Relaxed structures: TiMo3Se3Te5

Biaxial strain was applied to TiMo3Se3Te5 in the (0001) plane. Positive strain is tensile. Indices refer to the conventional cell of the ordered crystal (P3m1). The atoms and the rest of the lattice relaxed, so that the only stress is the imposed one.

TiMo3Se3Te5 (P3m1), -3% biaxial strain in the (0001) plane, relaxed in rev-vdW-DF2 (VASP):
{"group": "P3m1", "cell": {"a": 3.383, "c": 27.617}, "sites": [["Mo", "1a", 0, 0, 0.377], ["Mo", "1c", "2/3", "1/3", 0.1316], ["Mo", "1c", "2/3", "1/3", 0.6217], ["Se", "1a", 0, 0, 0.1908], ["Se", "1a", 0, 0, 0.5626], ["Se", "1c", "2/3", "1/3", 0.8077], ["Te", "1a", 0, 0, 0.0631], ["Te", "1a", 0, 0, 0.6902], ["Te", "1c", "2/3", "1/3", 0.3089], ["Te", "1c", "2/3", "1/3", 0.4451], ["Te", "1c", "2/3", "1/3", 0.9366], ["Ti", "1a", 0, 0, 0.8647]]}

TiMo3Se3Te5 (P3m1), -1.5% biaxial strain in the (0001) plane, relaxed in rev-vdW-DF2 (VASP):
{"group": "P3m1", "cell": {"a": 3.435, "c": 27.314}, "sites": [["Mo", "1a", 0, 0, 0.3769], ["Mo", "1c", "2/3", "1/3", 0.1322], ["Mo", "1c", "2/3", "1/3", 0.6209], ["Se", "1a", 0, 0, 0.1912], ["Se", "1a", 0, 0, 0.562], ["Se", "1c", "2/3", "1/3", 0.8082], ["Te", "1a", 0, 0, 0.0637], ["Te", "1a", 0, 0, 0.6894], ["Te", "1c", "2/3", "1/3", 0.309], ["Te", "1c", "2/3", "1/3", 0.4447], ["Te", "1c", "2/3", "1/3", 0.9367], ["Ti", "1a", 0, 0, 0.865]]}

TiMo3Se3Te5 (P3m1), +1.5% biaxial strain in the (0001) plane, relaxed in rev-vdW-DF2 (VASP):
{"group": "P3m1", "cell": {"a": 3.54, "c": 26.833}, "sites": [["Mo", "1a", 0, 0, 0.3765], ["Mo", "1c", "2/3", "1/3", 0.1323], ["Mo", "1c", "2/3", "1/3", 0.6207], ["Se", "1a", 0, 0, 0.1908], ["Se", "1a", 0, 0, 0.5621], ["Se", "1c", "2/3", "1/3", 0.8094], ["Te", "1a", 0, 0, 0.0638], ["Te", "1a", 0, 0, 0.6891], ["Te", "1c", "2/3", "1/3", 0.309], ["Te", "1c", "2/3", "1/3", 0.4439], ["Te", "1c", "2/3", "1/3", 0.9368], ["Ti", "1a", 0, 0, 0.8657]]}

TiMo3Se3Te5 (P3m1), +3% biaxial strain in the (0001) plane, relaxed in rev-vdW-DF2 (VASP):
{"group": "P3m1", "cell": {"a": 3.592, "c": 26.638}, "sites": [["Mo", "1a", 0, 0, 0.3763], ["Mo", "1c", "2/3", "1/3", 0.1321], ["Mo", "1c", "2/3", "1/3", 0.6208], ["Se", "1a", 0, 0, 0.1905], ["Se", "1a", 0, 0, 0.5624], ["Se", "1c", "2/3", "1/3", 0.8098], ["Te", "1a", 0, 0, 0.0638], ["Te", "1a", 0, 0, 0.689], ["Te", "1c", "2/3", "1/3", 0.3091], ["Te", "1c", "2/3", "1/3", 0.4436], ["Te", "1c", "2/3", "1/3", 0.9368], ["Ti", "1a", 0, 0, 0.8659]]}

TiMo3Se3Te5 (P3m1), +3% biaxial strain in the (0001) plane, other dimensions held, relaxed in rev-vdW-DF2 (VASP):
{"group": "P3m1", "cell": {"a": 3.592, "c": 27.056}, "sites": [["Mo", "1a", 0, 0, 0.3764], ["Mo", "1c", "2/3", "1/3", 0.1323], ["Mo", "1c", "2/3", "1/3", 0.6207], ["Se", "1a", 0, 0, 0.1899], ["Se", "1a", 0, 0, 0.563], ["Se", "1c", "2/3", "1/3", 0.8105], ["Te", "1a", 0, 0, 0.065], ["Te", "1a", 0, 0, 0.6879], ["Te", "1c", "2/3", "1/3", 0.3101], ["Te", "1c", "2/3", "1/3", 0.4427], ["Te", "1c", "2/3", "1/3", 0.9359], ["Ti", "1a", 0, 0, 0.8657]]}
